Crystal record: Ta2WMoC2 (Pm)

The starting structure is that of Mo2C (P-3m1), with 1/2 of the Mo replaced by Ta and 1/4 of the Mo replaced by W in one ordered arrangement.

r2SCAN: meta-GGA DFT (our DFT code), gave the structure
PBEsol: plane-wave DFT (our DFT code), relaxed for itself

Computing times, on virtual CPUs of a shared Intel Xeon server
Method | k-points | One run
r2SCAN (our DFT code) | 8×12×7 | 2.6 min on 1 CPU
PBEsol (our DFT code) | 8×12×7 | 99 s on 1 CPU
v2-sregTM (VASP) | 8×12×7 | not given
LAK (VASP) | 8×12×7 | not given
HSE06 (our DFT code) | 7×10×6 | 2.3 min on 4 CPUs
HISS (our DFT code) | 7×10×6 | 2.4 min on 4 CPUs
PBEsol+DMFT (w2dynamics) | 12×8×6 | not given
One run is the wall time to compute the 6-atom cell from scratch, at fixed geometry with those k-points, plus any analysis of its bands, orbitals and charges, which differs between methods. DMFT's k-points and times are for primitive cells, which can have fewer atoms, and one run covers its bands and all the iterations of its loop.

The formation energy's elemental references include diamond-cubic C. The plasma energy is the unscreened one, from the bands' slopes on the Fermi surface, which was sampled on a fine grid of its own, and not on the k-mesh. It is not the plasmon's energy, which is shifted by transitions between bands. Among metals that have been measured, Drude fits to optical data mostly come within 10% of such values for simple and noble metals. They are up to about 40% lower for transition metals and their compounds, and lower still for strongly correlated ones. The mean over directions is a root mean square. Spin-orbit coupling can matter with Ta and W: in tests on metals with 5d elements, it lowered the plasma energy by 5% typically and 17% at most. The resistivity is only the part that phonons cause in a perfect, ordered crystal, by the Boltzmann equation with harmonic phonons and no thermal expansion. In tests, half of 74 compounds measured 1.1 to 2 times r2SCAN's value, or 1.2 to 2.1 times PBEsol's, in part from their defects. A quarter measured more, carbides often several times as much, and a few about a third less than was computed. Spin-orbit coupling is left out, and can matter with Ta or W: in tests with Ta, W, Re, Ir and Pt, leaving it out put the resistivity 4 to 36% low. The mean over directions is the inverse of the mean conductivity, and is near a polycrystal's value.

The crystal is monoclinic (Pm). Its primitive cell in extended XYZ format, in Å:
6
Lattice="4.7707 0 0.0113 0 3.0862 0 0.0135 0 5.3389" pbc="T T T"
C 2.398 0 5.33
C 2.389 1.543 2.688
Mo 3.555 0 1.781
Ta 1.159 1.543 0.913
Ta 3.642 1.543 4.438
W 1.217 0 3.57

Property | r2SCAN | PBEsol
Formation energy (eV/atom) | −0.414 | −0.406
Volume per atom (Å³) | 13.10 | 12.91
Resistivity from phonons at 300 K (mean over directions), in μΩ cm | 15.4 | 13.4
Drude plasma energy (mean over directions), in eV | 5.31 | 5.28

It has no band gap in r2SCAN, and the states at the Fermi level are mainly Ta d, Mo d and W d. It has none in HSE06 or HISS either. Dynamical mean-field theory (PBEsol+DMFT in w2dynamics; U = 3.2 eV and J = 0.53 eV on Mo d) describes the paramagnet at 600 K. Such results depend on U and J. The paramagnet is a Fermi liquid. It has a mass enhancement of 1.0 and no large unscreened d moment.

At 0 K, r2SCAN finds no imaginary vibration in a supercell of 144 atoms.